Relaxed structures: MgZnAl4O8

In MgZnAl4O8, one Al atom in 8 was replaced by Ge, In or Pb. All runs used one cell of 28 atoms, in which the atoms and the lattice relaxed.

Ge substituting for Al in MgZnAl4O8 (I-4m2), 1 in 8, spin-polarized, relaxed in PBEsol (VASP):
28
Lattice="4.103 -0.0337 4.103 4.0721 0 -4.0721 -0.0337 8.1813 -0.0337" pbc="T T T"
Zn 2.016 6.104 -2.056
O 2.93 1.13 -1.143
Al 3.042 3.054 -1.03
Al 5.115 5.065 -0.994
O 5.215 6.989 -1.045
O 4.973 3.156 -0.887
O 3.17 4.987 -0.902
Mg 4.085 0.011 0.013
Mg -0.013 4.064 -0.013
O 0.857 1.036 0.857
O 3.185 3.156 0.901
O 4.991 4.938 0.919
O 7.135 7.279 0.877
Al 7.114 1.03 1.028
Al 5.107 3.038 1.035
Al 3.078 5.065 1.043
Ge 1.001 7.144 1.001
O 5.206 1.144 1.134
O 3.028 6.989 1.143
O 7.019 2.935 1.152
O 1.167 5.089 1.167
Zn 2.042 2.053 2.042
O 5.224 2.935 2.947
Al 5.1 1.03 3.041
O 2.968 5.194 2.968
Al 3.044 7.125 3.044
O 4.95 7.279 3.062
O 3.166 0.888 3.166

In substituting for Al in MgZnAl4O8 (I-4m2), 1 in 8, relaxed in PBEsol (VASP):
28
Lattice="4.1361 -0.0569 4.1361 4.0826 0 -4.0826 -0.057 8.1962 -0.057" pbc="T T T"
Zn 2.006 6.11 -2.077
O 2.933 1.129 -1.15
Al 3.047 3.054 -1.036
Al 5.139 5.05 -0.984
O 5.229 6.965 -0.999
O 4.987 3.144 -0.878
O 3.176 4.987 -0.906
Mg 4.108 0.001 0.026
Mg -0.019 4.057 -0.019
O 0.836 1.095 0.836
O 3.205 3.144 0.904
O 5.014 4.921 0.931
O 7.101 7.296 0.871
Al 7.133 1.024 1.037
Al 5.129 3.027 1.046
In 0.984 7.155 0.984
O 5.227 1.139 1.145
Al 3.099 5.05 1.056
O 3.084 6.965 1.146
O 7.043 2.922 1.172
O 1.186 5.023 1.186
Zn 2.048 2.06 2.048
O 5.254 2.922 2.96
O 2.993 5.18 2.993
Al 3.046 7.121 3.046
O 4.954 7.296 3.018
Al 5.12 1.024 3.05
O 3.174 0.878 3.174
